Relaxed structures: CdMgSTe

Biaxial strain was applied to CdMgSTe in the (10-10) plane. Positive strain is tensile. Indices refer to the conventional cell of the ordered crystal (R3m). The atoms and the rest of the lattice relaxed, so that the only stress is the imposed one.

CdMgSTe (R3m), +1% biaxial strain in the (10-10) plane, relaxed in PBE (VASP):
{"group": "Cm", "cell": {"a": 7.464, "b": 4.393, "c": 7.653, "beta": 108.45}, "sites": [["Cd", "2a", 0.0115, 0.5, 0.5307], ["Mg", "2a", 0.4903, 0.5, 0.9706], ["S", "2a", 0.128, 0.5, 0.8865], ["Te", "2a", 0.1202, 0, 0.3621]]}

CdMgSTe (R3m), +2% biaxial strain in the (10-10) plane, relaxed in PBE (VASP):
{"group": "Cm", "cell": {"a": 7.397, "b": 4.436, "c": 7.693, "beta": 107.65}, "sites": [["Cd", "2a", 0.487, 0, 0.4689], ["Mg", "2a", 0.0093, 0, 0.0283], ["S", "2a", 0.3733, 0, 0.1149], ["Te", "2a", 0.3803, 0.5, 0.6379]]}

CdMgSTe (R3m), +3% biaxial strain in the (10-10) plane, relaxed in PBE (VASP):
{"group": "Cm", "cell": {"a": 7.332, "b": 4.48, "c": 7.734, "beta": 106.84}, "sites": [["Cd", "2a", 0.0143, 0.5, 0.5314], ["Mg", "2a", 0.491, 0.5, 0.9726], ["S", "2a", 0.1254, 0.5, 0.8839], ["Te", "2a", 0.1192, 0, 0.3621]]}

CdMgSTe (R3m), +3% biaxial strain in the (10-10) plane, other dimensions held, relaxed in PBE (VASP):
{"group": "Cm", "cell": {"a": 7.533, "b": 4.48, "c": 7.818, "beta": 108.73}, "sites": [["Cd", "2a", 0.4882, 0, 0.4705], ["Mg", "2a", 0.0084, 0, 0.0277], ["S", "2a", 0.3724, 0, 0.116], ["Te", "2a", 0.381, 0.5, 0.6358]]}
